Relaxed structures: Ca2HgBr6

Sheets with different numbers of layers were taken from layered Ca2HgBr6, stacked as in the bulk. Each sheet stands free in vacuum, and its atoms and in-plane lattice relaxed.

Ca2HgBr6 (C2/m), relaxed in rVV10:
{"group": "C2/m", "cell": {"a": 14.335, "b": 4.204, "c": 9.574, "beta": 101.03}, "sites": [["Br", "4i", 0.021, 0, 0.3076], ["Br", "4i", 0.1411, 0.5, 0.0213], ["Br", "4i", 0.1944, 0.5, 0.6413], ["Ca", "4i", 0.1634, 0.5, 0.3315], ["Hg", "2a", 0, 0, 0]]}

Ca2HgBr6 (C2/m), relaxed in r2SCAN+D3(BJ)-ATM:
{"group": "C2/m", "cell": {"a": 14.536, "b": 4.171, "c": 9.614, "beta": 102.24}, "sites": [["Br", "4i", 0.0238, 0, 0.3012], ["Br", "4i", 0.1358, 0.5, 0.0221], ["Br", "4i", 0.196, 0.5, 0.638], ["Ca", "4i", 0.164, 0.5, 0.3302], ["Hg", "2a", 0, 0, 0]]}

A sheet of Ca2HgBr6 (C2/m), 1 layer, relaxed in r2SCAN+D3(BJ):
9
Lattice="4.164 0 0 -2.082 10.7395 0 0 0 16.3136" pbc="T T F"
Br 0 2.336 6.532
Br 2.082 5.989 6.584
Br 0 9.621 6.571
Ca 2.082 3.536 8.133
Hg 0 0 8.157
Ca 0 7.204 8.18
Br 2.082 1.118 9.742
Br 0 4.75 9.73
Br 2.082 8.403 9.782

A sheet of Ca2HgBr6 (C2/m), 1 layer, relaxed in rVV10:
9
Lattice="4.1921 0 0 -2.0961 10.7826 0 0 0 16.3136" pbc="T T F"
Br 0 2.376 6.487
Br 0 9.635 6.531
Br 2.096 6.025 6.569
Ca 2.096 3.555 8.121
Hg 0 0 8.157
Ca 0 7.228 8.193
Br 0 4.757 9.745
Br 2.096 1.148 9.783
Br 2.096 8.407 9.826

A sheet of Ca2HgBr6 (C2/m), 1 layer, relaxed in r2SCAN+D3(BJ)-ATM:
9
Lattice="4.1663 0 0 -2.0832 10.7475 0 0 0 16.3136" pbc="T T F"
Br 0 2.338 6.535
Br 2.083 5.993 6.585
Br 0 9.628 6.573
Ca 2.083 3.539 8.134
Hg 0 0 8.157
Ca 0 7.209 8.179
Br 2.083 1.12 9.74
Br 0 4.755 9.728
Br 2.083 8.409 9.779

A sheet of Ca2HgBr6 (C2/m), 2 layers, relaxed in r2SCAN+D3(BJ):
18
Lattice="4.1648 0 0 -2.0824 10.7386 0 0 0 22.5455" pbc="T T F"
Br 0 2.323 6.483
Br 2.082 5.987 6.52
Br 0 9.629 6.536
Hg 0 0 8.131
Ca 2.082 3.534 8.072
Ca 0 7.198 8.115
Br 2.082 1.129 9.704
Br 0 4.749 9.655
Br 2.082 8.387 9.725
Br 0 2.389 12.841
Br 2.082 5.87 12.82
Br 0 9.508 12.89
Hg 2.082 3.518 14.415
Ca 0 7.058 14.43
Ca 2.082 10.723 14.474
Br 0 4.628 16.01
Br 2.082 8.27 16.026
Br 2.082 1.195 16.062

A sheet of Ca2HgBr6 (C2/m), 2 layers, relaxed in rVV10:
18
Lattice="4.1969 0 0 -2.0984 10.7919 0 0 0 22.5455" pbc="T T F"
Br 0 2.361 6.477
Br 2.098 6.032 6.539
Br 0 9.66 6.542
Ca 2.098 3.558 8.089
Hg 0 0.003 8.183
Ca 0 7.231 8.161
Br 0 4.761 9.702
Br 2.098 1.17 9.791
Br 2.098 8.396 9.809
Br 2.098 5.931 12.737
Br 0 2.365 12.754
Br 0 9.567 12.844
Hg 2.098 3.533 14.362
Ca 0 7.096 14.384
Ca 2.098 10.77 14.457
Br 0 4.668 16.003
Br 2.098 8.295 16.007
Br 2.098 1.175 16.069

A sheet of Ca2HgBr6 (C2/m), 2 layers, relaxed in r2SCAN+D3(BJ)-ATM:
18
Lattice="4.1688 0 0 -2.0844 10.75 0 0 0 22.5455" pbc="T T F"
Br 0 2.326 6.473
Br 2.084 5.99 6.508
Br 0 9.637 6.521
Ca 2.084 3.537 8.062
Ca 0 7.205 8.101
Hg -2.084 10.748 8.113
Br 0 4.754 9.643
Br 2.084 1.126 9.688
Br 2.084 8.396 9.708
Br 2.084 5.876 12.838
Br 0 2.396 12.858
Br 0 9.517 12.903
Hg 2.084 3.524 14.433
Ca 0 7.067 14.445
Ca 2.084 10.735 14.484
Br 0 4.635 16.025
Br 2.084 8.282 16.037
Br 2.084 1.196 16.072

A sheet of Ca2HgBr6 (C2/m), 3 layers, relaxed in r2SCAN+D3(BJ):
27
Lattice="4.1669 0 0 -2.0834 10.7418 0 0 0 28.7774" pbc="T T F"
Br 0 2.322 6.461
Br 2.083 5.987 6.493
Br 0 9.634 6.514
Ca 2.083 3.535 8.046
Hg 0 0 8.11
Ca 0 7.199 8.086
Br 0 4.751 9.626
Br 2.083 1.131 9.681
Br 2.083 8.386 9.696
Br 0 2.399 12.806
Br 2.083 5.858 12.774
Br 0 9.509 12.83
Hg 2.083 3.519 14.389
Ca 0 7.058 14.369
Ca 2.083 10.722 14.409
Br 2.083 8.271 15.947
Br 2.083 1.18 16.003
Br 0 4.639 15.971
Br 2.083 5.908 19.097
Br 0 9.394 19.081
Br 0 2.288 19.151
Ca 2.083 3.504 20.731
Hg 0 7.038 20.667
Ca 2.083 10.581 20.691
Br 2.083 1.051 22.285
Br 0 4.716 22.317
Br 2.083 8.146 22.263

A sheet of Ca2HgBr6 (C2/m), 3 layers, relaxed in rVV10:
27
Lattice="4.1967 0 0 -2.0984 10.7876 0 0 0 28.7774" pbc="T T F"
Br 0 2.359 6.445
Br 2.098 6.026 6.503
Br 0 9.656 6.509
Ca 2.098 3.555 8.059
Ca 0 7.227 8.125
Hg 0 0.002 8.152
Br 0 4.759 9.672
Br 2.098 1.169 9.763
Br 2.098 8.389 9.775
Br 2.098 5.912 12.724
Br 0 2.383 12.759
Br 0 9.562 12.811
Hg 2.098 3.534 14.389
Ca 0 7.092 14.355
Ca 2.098 10.764 14.422
Br 0 4.685 16.019
Br 2.098 8.294 15.967
Br 2.098 1.157 16.054
Br 2.098 5.899 19.015
Br 0 9.467 19.002
Br 0 2.31 19.106
Hg 0 7.066 20.625
Ca 2.098 3.514 20.719
Ca 2.098 10.629 20.652
Br 2.098 1.042 22.274
Br 0 4.709 22.332
Br 2.098 8.2 22.268

A sheet of Ca2HgBr6 (C2/m), 3 layers, relaxed in r2SCAN+D3(BJ)-ATM:
27
Lattice="4.1729 0 0 -2.0865 10.7599 0 0 0 28.7774" pbc="T T F"
Br 0 2.326 6.441
Br 2.086 5.993 6.472
Br 0 9.647 6.489
Ca 2.086 3.54 8.026
Ca 0 7.21 8.06
Hg -2.086 10.758 8.081
Br 0 4.76 9.603
Br 2.086 1.128 9.652
Br 2.086 8.401 9.667
Br 0 2.404 12.807
Br 2.086 5.868 12.778
Br 0 9.522 12.83
Hg 2.086 3.525 14.389
Ca 0 7.07 14.372
Ca 2.086 10.74 14.405
Br 2.086 8.288 15.948
Br 2.086 1.182 15.999
Br 0 4.646 15.97
Br 2.086 5.922 19.126
Br 0 9.409 19.111
Br 0 2.291 19.175
Hg 0 7.052 20.697
Ca 2.086 10.6 20.717
Ca 2.086 3.511 20.751
Br 2.086 1.057 22.306
Br 0 4.724 22.336
Br 2.086 8.163 22.289

A sheet of Ca2HgBr6 (C2/m), 4 layers, relaxed in r2SCAN+D3(BJ):
36
Lattice="4.1676 0 0 -2.0838 10.7426 0 0 0 35.0093" pbc="T T F"
Br 0 2.321 6.431
Br 2.084 5.985 6.461
Br 0 9.633 6.483
Ca 2.084 3.533 8.016
Ca 0 7.198 8.054
Hg -2.084 10.741 8.079
Br 2.084 1.129 9.65
Br 0 4.75 9.595
Br 2.084 8.385 9.664
Br 2.084 5.856 12.744
Br 0 2.4 12.776
Br 0 9.506 12.796
Ca 0 7.057 14.338
Hg 2.084 3.519 14.36
Ca 2.084 10.721 14.374
Br 0 4.64 15.942
Br 2.084 8.272 15.915
Br 2.084 1.176 15.969
Br 0 9.382 19.04
Br 0 2.286 19.095
Br 2.084 5.918 19.067
Hg 0 7.04 20.649
Ca 2.084 10.58 20.636
Ca 2.084 3.501 20.671
Br 2.084 1.052 22.213
Br 2.084 8.158 22.233
Br 0 4.702 22.265
Br 0 2.174 25.346
Br 2.084 5.808 25.414
Br 0 9.429 25.36
Hg 2.084 10.56 26.93
Ca 2.084 3.36 26.956
Ca 0 7.025 26.993
Br 2.084 0.925 28.527
Br 0 4.573 28.548
Br 2.084 8.237 28.579

A sheet of Ca2HgBr6 (C2/m), 4 layers, relaxed in rVV10:
36
Lattice="4.1966 0 0 -2.0983 10.7859 0 0 0 35.0093" pbc="T T F"
Br 0 2.357 6.413
Br 2.098 6.023 6.47
Br 0 9.654 6.476
Ca 2.098 3.553 8.027
Hg 0 0.001 8.12
Ca 0 7.224 8.092
Br 0 4.757 9.64
Br 2.098 1.167 9.731
Br 2.098 8.386 9.743
Br 0 2.383 12.732
Br 2.098 5.908 12.696
Br 0 9.558 12.78
Ca 0 7.089 14.328
Hg 2.098 3.533 14.364
Ca 2.098 10.76 14.391
Br 2.098 8.292 15.939
Br 2.098 1.152 16.025
Br 0 4.685 15.995
Br 2.098 5.915 19.014
Br 0 9.449 18.984
Br 0 2.309 19.07
Hg 0 7.068 20.645
Ca 2.098 10.626 20.618
Ca 2.098 3.512 20.681
Br 2.098 1.043 22.229
Br 0 4.692 22.313
Br 2.098 8.218 22.278
Br 0 2.215 25.267
Br 0 9.434 25.278
Br 2.098 5.844 25.369
Ca 2.098 3.377 26.917
Hg 2.098 10.6 26.89
Ca 0 7.048 26.982
Br 2.098 0.947 28.533
Br 0 4.577 28.539
Br 2.098 8.243 28.596

A sheet of Ca2HgBr6 (C2/m), 4 layers, relaxed in r2SCAN+D3(BJ)-ATM:
36
Lattice="4.1746 0 0 -2.0873 10.7633 0 0 0 35.0093" pbc="T T F"
Br 0 2.325 6.413
Br 2.087 5.994 6.442
Br 0 9.649 6.46
Ca 2.087 3.539 7.997
Ca 0 7.211 8.03
Hg 2.087 10.76 8.051
Br 2.087 1.127 9.622
Br 0 4.76 9.572
Br 2.087 8.402 9.635
Br 2.087 5.868 12.742
Br 0 2.405 12.771
Br 0 9.522 12.791
Ca 0 7.071 14.334
Hg 2.087 3.525 14.353
Ca 2.087 10.741 14.364
Br 0 4.647 15.933
Br 2.087 8.29 15.907
Br 2.087 1.179 15.958
Br 0 2.288 19.102
Br 2.087 5.931 19.076
Br 0 9.4 19.052
Ca 2.087 10.601 20.645
Ca 2.087 3.507 20.675
Hg 0 7.053 20.656
Br 2.087 1.056 22.219
Br 2.087 8.173 22.238
Br 0 4.711 22.267
Br 0 2.177 25.374
Br 2.087 5.818 25.437
Br 0 9.451 25.388
Ca 2.087 3.368 26.979
Ca 0 7.039 27.012
Hg 2.087 10.582 26.958
Br 2.087 0.929 28.549
Br 0 4.585 28.567
Br 2.087 8.253 28.596
